Relaxed structures: Cd3MnTe4

In Cd3MnTe4, the spins of the Mn atoms were started parallel, alternating in sign from one plane of Mn to the next, or absent. Indices refer to the conventional cell of the ordered crystal (R3m). On the cubic axes of the simpler crystal in which Mn and Cd aren't told apart, (0001) is of the type {111} and (10-10) is of the type {211}. The atoms, the lattice and the sizes of the moments relaxed in each state.

Cd3MnTe4 (R3m), spins ferromagnetic, relaxed in r2SCAN (VASP):
{"group": "R3m", "cell": {"a": 4.612, "c": 44.964}, "sites": [["Cd", "3a", 0, 0, 0.0015], ["Cd", "3a", 0, 0, 0.2501], ["Cd", "3a", 0, 0, 0.4988], ["Mn", "3a", 0, 0, 0.7493], ["Te", "3a", 0, 0, 0.0648], ["Te", "3a", 0, 0, 0.3132], ["Te", "3a", 0, 0, 0.5619], ["Te", "3a", 0, 0, 0.8103]]}

Cd3MnTe4 (R3m), spins ferromagnetic, relaxed in PBEsol (VASP):
{"group": "R3m", "cell": {"a": 4.561, "c": 44.292}, "sites": [["Cd", "3a", 0, 0, 0.0021], ["Cd", "3a", 0, 0, 0.2502], ["Cd", "3a", 0, 0, 0.4984], ["Mn", "3a", 0, 0, 0.7489], ["Te", "3a", 0, 0, 0.0657], ["Te", "3a", 0, 0, 0.3136], ["Te", "3a", 0, 0, 0.5617], ["Te", "3a", 0, 0, 0.8095]]}

Cd3MnTe4 (R3m), spins alternating (0001) planes, relaxed in r2SCAN (VASP):
{"group": "R3m", "cell": {"a": 4.611, "c": 44.963}, "sites": [["Cd", "3a", 0, 0, 0.0015], ["Cd", "3a", 0, 0, 0.2501], ["Cd", "3a", 0, 0, 0.4988], ["Mn", "3a", 0, 0, 0.7493], ["Te", "3a", 0, 0, 0.0648], ["Te", "3a", 0, 0, 0.3132], ["Te", "3a", 0, 0, 0.5619], ["Te", "3a", 0, 0, 0.8103]]}

Cd3MnTe4 (R3m), spins alternating (0001) planes, relaxed in PBEsol (VASP):
{"group": "R3m", "cell": {"a": 4.561, "c": 44.303}, "sites": [["Cd", "3a", 0, 0, 0.0021], ["Cd", "3a", 0, 0, 0.2502], ["Cd", "3a", 0, 0, 0.4984], ["Mn", "3a", 0, 0, 0.7489], ["Te", "3a", 0, 0, 0.0657], ["Te", "3a", 0, 0, 0.3135], ["Te", "3a", 0, 0, 0.5617], ["Te", "3a", 0, 0, 0.8095]]}

Cd3MnTe4 (started in R3m), spins alternating (10-10) planes, relaxed in r2SCAN (VASP):
{"group": "Cm", "cell": {"a": 7.955, "b": 4.61, "c": 15.234, "beta": 100.05}, "sites": [["Cd", "2a", 0.0007, 0.5, 0.5037], ["Cd", "2a", 0.2503, 0.5, 0.2496], ["Cd", "2a", 0.4995, 0.5, 0.995], ["Mn", "2a", 0.2501, 0, 0.752], ["Te", "2a", 0.1874, 0.5, 0.0604], ["Te", "2a", 0.1889, 0, 0.5695], ["Te", "2a", 0.435, 0.5, 0.8051], ["Te", "2a", 0.4382, 0, 0.3147]]}

Cd3MnTe4 (started in R3m), spins alternating (10-10) planes, relaxed in PBEsol (VASP):
{"group": "Cm", "cell": {"a": 7.841, "b": 4.556, "c": 15.002, "beta": 100.02}, "sites": [["Cd", "2a", 0.0007, 0, 0.0074], ["Cd", "2a", 0.2503, 0, 0.7509], ["Cd", "2a", 0.4993, 0, 0.4948], ["Mn", "2a", 0.2485, 0.5, 0.246], ["Te", "2a", 0.0625, 0.5, 0.6847], ["Te", "2a", 0.0649, 0, 0.1983], ["Te", "2a", 0.311, 0.5, 0.4272], ["Te", "2a", 0.3129, 0, 0.9409]]}

Cd3MnTe4 (R3m), no spin, relaxed in r2SCAN (VASP):
{"group": "R3m", "cell": {"a": 4.467, "c": 44.586}, "sites": [["Cd", "3a", 0, 0, 0.0054], ["Cd", "3a", 0, 0, 0.251], ["Cd", "3a", 0, 0, 0.4967], ["Mn", "3a", 0, 0, 0.7486], ["Te", "3a", 0, 0, 0.0692], ["Te", "3a", 0, 0, 0.3142], ["Te", "3a", 0, 0, 0.56], ["Te", "3a", 0, 0, 0.8049]]}

Cd3MnTe4 (R3m), no spin, relaxed in PBEsol (VASP):
{"group": "R3m", "cell": {"a": 4.399, "c": 44.061}, "sites": [["Cd", "3a", 0, 0, 0.0065], ["Cd", "3a", 0, 0, 0.2515], ["Cd", "3a", 0, 0, 0.4964], ["Mn", "3a", 0, 0, 0.7475], ["Te", "3a", 0, 0, 0.0706], ["Te", "3a", 0, 0, 0.3146], ["Te", "3a", 0, 0, 0.5596], ["Te", "3a", 0, 0, 0.8032]]}
